Relaxed structures: AgAsCO

In AgAsCO, every Ag atom was replaced by Li or Au. Each began in the structure of AgAsCO, and the atoms and the lattice relaxed within its symmetry.

AgAsCO (P21/m), relaxed in rVV10 (our DFT code):
{"group": "P2_1/m", "cell": {"a": 4.661, "b": 5.878, "c": 6.337, "beta": 101.71}, "sites": [["Ag", "2a", 0, 0, 0], ["As", "2e", 0.4266, 0.25, 0.2029], ["C", "2e", 0.226, 0.25, 0.4247], ["O", "2e", 0.114, 0.25, 0.5739]]}

AgAsCO (P21/m), relaxed in LDA (VASP):
{"group": "P2_1/m", "cell": {"a": 4.399, "b": 5.632, "c": 6.118, "beta": 98.35}, "sites": [["Ag", "2a", 0, 0, 0], ["As", "2e", 0.4351, 0.25, 0.1873], ["C", "2e", 0.2153, 0.25, 0.4162], ["O", "2e", 0.0904, 0.25, 0.5725]]}

AgAsCO (P21/m), relaxed in HSE06+D3(BJ) (our DFT code):
{"group": "P2_1/m", "cell": {"a": 4.541, "b": 5.917, "c": 6.203, "beta": 102.17}, "sites": [["Ag", "2a", 0, 0, 0], ["As", "2e", 0.427, 0.25, 0.1989], ["C", "2e", 0.2338, 0.25, 0.4249], ["O", "2e", 0.1246, 0.25, 0.5761]]}

LiAsCO (started in Cmcm), relaxed in LDA (VASP):
{"group": "P2_1/m", "cell": {"a": 4.292, "b": 5.961, "c": 5.65, "beta": 112.29}, "sites": [["As", "2e", 0.4058, 0.25, 0.8114], ["C", "2e", 0.24, 0.25, 0.4801], ["Li", "2a", 0, 0, 0], ["O", "2e", 0.1245, 0.25, 0.2495]]}

AuAsCO (P21/m), relaxed in LDA (VASP):
{"group": "P2_1/m", "cell": {"a": 4.419, "b": 5.592, "c": 6.416, "beta": 101.95}, "sites": [["As", "2e", 0.4398, 0.25, 0.1859], ["Au", "2a", 0, 0, 0], ["C", "2e", 0.2268, 0.25, 0.4039], ["O", "2e", 0.1151, 0.25, 0.5531]]}

AuAsCO (P21/m), relaxed in r2SCAN+D3(BJ) (our DFT code):
{"group": "P2_1/m", "cell": {"a": 4.669, "b": 5.752, "c": 6.479, "beta": 105.4}, "sites": [["As", "2e", 0.4171, 0.25, 0.202], ["Au", "2a", 0, 0, 0], ["C", "2e", 0.2297, 0.25, 0.4169], ["O", "2e", 0.1292, 0.25, 0.5612]]}

AuAsCO (P21/m), relaxed in HSE06+D3(BJ) (our DFT code):
{"group": "P2_1/m", "cell": {"a": 4.63, "b": 5.904, "c": 6.339, "beta": 107.83}, "sites": [["As", "2e", 0.4272, 0.25, 0.1997], ["Au", "2a", 0, 0, 0], ["C", "2e", 0.248, 0.25, 0.4208], ["O", "2e", 0.1528, 0.25, 0.5673]]}

AuAsCO (P21/m), held on the lattice of AgAsCO, relaxed in rVV10 (our DFT code):
{"group": "P2_1/m", "cell": {"a": 4.662, "b": 5.878, "c": 6.337, "beta": 101.72}, "sites": [["As", "2e", 0.4212, 0.25, 0.1934], ["Au", "2a", 0, 0, 0], ["C", "2e", 0.2173, 0.25, 0.418], ["O", "2e", 0.105, 0.25, 0.5661]]}

AuAsCO (P21/m), held on the lattice of AgAsCO, relaxed in LDA (VASP):
{"group": "P2_1/m", "cell": {"a": 4.4, "b": 5.632, "c": 6.12, "beta": 98.38}, "sites": [["As", "2e", 0.4319, 0.25, 0.1823], ["Au", "2a", 0, 0, 0], ["C", "2e", 0.1946, 0.25, 0.4061], ["O", "2e", 0.0641, 0.25, 0.5587]]}

AuAsCO (P21/m), held on the lattice of AgAsCO, relaxed in r2SCAN+D3(BJ) (our DFT code):
{"group": "P2_1/m", "cell": {"a": 4.604, "b": 5.788, "c": 6.236, "beta": 100.54}, "sites": [["As", "2e", 0.4108, 0.25, 0.1898], ["Au", "2a", 0, 0, 0], ["C", "2e", 0.2057, 0.25, 0.4145], ["O", "2e", 0.0915, 0.25, 0.5643]]}

AuAsCO (P21/m), held on the lattice of AgAsCO, relaxed in HSE06+D3(BJ) (our DFT code):
{"group": "P2_1/m", "cell": {"a": 4.541, "b": 5.917, "c": 6.201, "beta": 102.14}, "sites": [["As", "2e", 0.418, 0.25, 0.1856], ["Au", "2a", 0, 0, 0], ["C", "2e", 0.2205, 0.25, 0.4145], ["O", "2e", 0.1132, 0.25, 0.5656]]}
